Relaxed structures: LuScSi2O7

In LuScSi2O7, every Sc atom was replaced by Al, Ti or Y. Each began in the structure of LuScSi2O7, and the atoms and the lattice relaxed within its symmetry.

LuScSi2O7 (C2/c), relaxed in r2SCAN (VASP):
{"group": "C2/c", "cell": {"a": 10.285, "b": 8.7, "c": 6.657, "beta": 116.6}, "sites": [["Lu", "4e", 0, 0.059, 0.25], ["O", "4c", 0.25, 0.25, 0], ["O", "8f", 0.1081, 0.4068, 0.6233], ["O", "8f", 0.1083, 0.0989, 0.6218], ["O", "8f", 0.1413, 0.257, 0.2802], ["Sc", "4e", 0, 0.441, 0.25], ["Si", "8f", 0.2048, 0.2515, 0.7336]]}

LuScSi2O7 (C2/c), relaxed in PBEsol (VASP):
{"group": "C2/c", "cell": {"a": 10.29, "b": 8.678, "c": 6.627, "beta": 116.42}, "sites": [["Lu", "4e", 0, 0.0588, 0.25], ["O", "4c", 0.25, 0.25, 0], ["O", "8f", 0.1069, 0.408, 0.6217], ["O", "8f", 0.1081, 0.0973, 0.6209], ["O", "8f", 0.1407, 0.2572, 0.2828], ["Sc", "4e", 0, 0.4412, 0.25], ["Si", "8f", 0.2045, 0.2517, 0.7313]]}

LuAlSi2O7 (C2/c), unstable to distortion according to a learned potential, relaxed in PBEsol (VASP):
{"group": "C2/c", "cell": {"a": 9.866, "b": 8.459, "c": 6.508, "beta": 113.81}, "sites": [["Al", "4e", 0, 0.4418, 0.25], ["Lu", "4e", 0, 0.0654, 0.25], ["O", "4c", 0.25, 0.25, 0], ["O", "8f", 0.1031, 0.0989, 0.6168], ["O", "8f", 0.1035, 0.4166, 0.6348], ["O", "8f", 0.1386, 0.2743, 0.2907], ["Si", "8f", 0.2019, 0.2533, 0.7313]]}

LuTiSi2O7 (C2/c), spin-polarized, relaxed in PBEsol (VASP):
{"group": "C2/c", "cell": {"a": 10.272, "b": 8.569, "c": 6.555, "beta": 116.36}, "sites": [["Lu", "4e", 0, 0.0592, 0.25], ["O", "4c", 0.25, 0.25, 0], ["O", "8f", 0.1055, 0.4116, 0.6183], ["O", "8f", 0.1083, 0.097, 0.6204], ["O", "8f", 0.1397, 0.2598, 0.2834], ["Si", "8f", 0.2049, 0.2526, 0.7294], ["Ti", "4e", 0, 0.4418, 0.25]]}

LuAlSi2O7 (C2/c), held on the lattice of LuScSi2O7, relaxed in r2SCAN (VASP):
{"group": "C2/c", "cell": {"a": 10.284, "b": 8.699, "c": 6.657, "beta": 116.61}, "sites": [["Al", "4e", 0, 0.4369, 0.25], ["Lu", "4e", 0, 0.063, 0.25], ["O", "4c", 0.25, 0.25, 0], ["O", "8f", 0.1043, 0.4122, 0.6307], ["O", "8f", 0.1047, 0.101, 0.6208], ["O", "8f", 0.1391, 0.2707, 0.2817], ["Si", "8f", 0.2039, 0.2526, 0.7335]]}

LuAlSi2O7 (C2/c), held on the lattice of LuScSi2O7, relaxed in PBEsol (VASP):
{"group": "C2/c", "cell": {"a": 10.29, "b": 8.678, "c": 6.626, "beta": 116.42}, "sites": [["Al", "4e", 0, 0.4374, 0.25], ["Lu", "4e", 0, 0.0625, 0.25], ["O", "4c", 0.25, 0.25, 0], ["O", "8f", 0.1031, 0.4129, 0.6279], ["O", "8f", 0.1049, 0.099, 0.6201], ["O", "8f", 0.1387, 0.2699, 0.2843], ["Si", "8f", 0.2036, 0.2527, 0.7311]]}
